Computed properties of Ba2SnTe5 (Cm)

The starting structure is a calculated one from the Alexandria database (agm003469821).

The geometry is from r2SCAN (VASP, 520 eV cutoff) under symmetry constraints. Values from PBEsol (GPAW) and the machine-learned potential PET-MAD-S 1.6 follow a separate relaxation.

Computing times, on virtual CPUs of a shared Intel Xeon server
Method | k-points | One run
r2SCAN (VASP) | 7×7×7 | not given
r2SCAN (GPAW) | 7×7×7 | 8.7 min on 8 CPUs
PBEsol (GPAW) | 7×7×7 | 4.7 min on 8 CPUs
TM (VASP) | 7×7×7 | not given
HSE06 (VASP) | 6×6×6 | not given
PET-MAD-S 1.6 | n/a | under 1 s on 1 CPU
One run is the wall time to compute the 8-atom cell from scratch, at fixed geometry with those k-points, plus any analysis of its bands, orbitals and charges, which differs between methods. HSE06 (VASP) takes its exact exchange from every second k-point along each axis.

The density of states is a broadened average over interpolated bands, and can be 20% or more from the value at the Fermi level itself.

The crystal is monoclinic (Cm). Its primitive cell in extended XYZ format, in Å:
8
Lattice="4.4648 -5.8534 0.016 4.4648 5.8534 0.016 -4.3798 0 6.0278" pbc="T T T"
Sn -1.539 0 3.437
Te 2.336 0 0.148
Te 1.444 0 3.412
Te 6.607 0 0.046
Te 2.243 3.15 2.99
Te 2.243 -3.15 2.99
Ba 0.116 -2.944 6.009
Ba 0.116 2.944 6.009

At 0 K, PET-MAD-S 1.6 finds no imaginary vibration in a supercell of 64 atoms.

Property | Method and value
Formation energy (eV/atom) | r2SCAN gives −1.066, PBEsol gives −0.894, PET-MAD-S 1.6 gives −1.087
Volume per atom (Å³) | r2SCAN gives 39.49, PBEsol gives 36.79, PET-MAD-S 1.6 gives 39.37
Bulk modulus (GPa) | PET-MAD-S 1.6 gives 23
Density of states at E_F (states/eV per atom) | r2SCAN gives 0.07, PBEsol gives 0.11

It has no band gap in r2SCAN, and the states at the Fermi level are mainly Te p.